Crystal record: Li2MgBr2Cl2 (Cmmm)

Li2MgBr2Cl2 was modelled from Li2MgBr4 (Cmmm) by replacing 50% of the Br by Cl in an ordered pattern.

How was it computed?
r2SCAN: meta-GGA DFT (our DFT code), gave the structure
PBEsol: plane-wave DFT (our DFT code), relaxed for itself
PET-OMat-S: machine-learned potential, relaxed for itself

Computing times, on virtual CPUs of a shared AMD EPYC server
Method | k-points | One run
r2SCAN (our DFT code) | 4×4×7 | 23 s on 1 CPU
PBEsol (our DFT code) | 4×4×7 | 14 s on 1 CPU
r2SCAN+D3(BJ)-ATM (our DFT code) | 4×4×7 | 27 s on 1 CPU
TM (VASP) | 4×4×7 | not given
DD-RSH-CAM (VASP) | 2×2×4 | not given
HSE06 (VASP) | 3×3×4 | not given
PET-OMat-S | n/a | under 1 s on 1 CPU
One run is the wall time to compute the 7-atom cell from scratch, at fixed geometry with those k-points, plus any analysis of its bands, orbitals and charges, which differs between methods. One run of DD-RSH-CAM (VASP) leaves out the run for its permittivity. Semilocal runs correct the energies, forces and stresses of HSE06 (VASP) for a coarse k-mesh, and a single run's time leaves them out.

The formation energy's elemental references include the Br2 molecule.

Where are the atoms?
The crystal is orthorhombic (Cmmm). Its primitive cell in JSON:
{"lattice_angstrom": [[3.7032, 0.0, 5.4302], [3.7032, 0.0, -5.4302], [0.0, 3.7436, 0.0]], "species": ["Li", "Li", "Mg", "Br", "Br", "Cl", "Cl"], "fractional": [[0.0, 0.5, 0.0], [0.5, 0.0, 0.0], [0.5, 0.5, 0.5], [0.2477, 0.2477, 0.0], [0.7523, 0.7523, 0.0], [0.7313, 0.2687, 0.5], [0.2687, 0.7313, 0.5]]}

What does the calculation predict?
Band gap (eV): r2SCAN gives 5.86, PBEsol gives 4.93
Formation energy (eV/atom): r2SCAN gives −1.965, PBEsol gives −1.780, PET-OMat-S gives −1.818
Volume per atom (Å³): r2SCAN gives 21.51, PBEsol gives 20.89, PET-OMat-S gives 22.05
Mean static permittivity: r2SCAN gives 13.1, PBEsol gives 11.5

In r2SCAN the gap is direct; the valence edge is mainly Br p. The hybrid DD-RSH-CAM in the program VASP disagrees on the band gap, giving 7.93 eV. Local-orbital optB88-vdW in the program CP2K has no result, as it failed a test of convergence.

What is known of its stability?
At 0 K, r2SCAN finds no imaginary vibration at the zone centre. Its r2SCAN energy of mixing from Li2MgBr4 and Li2MgCl4 in the Cmmm structure is +10 meV/atom.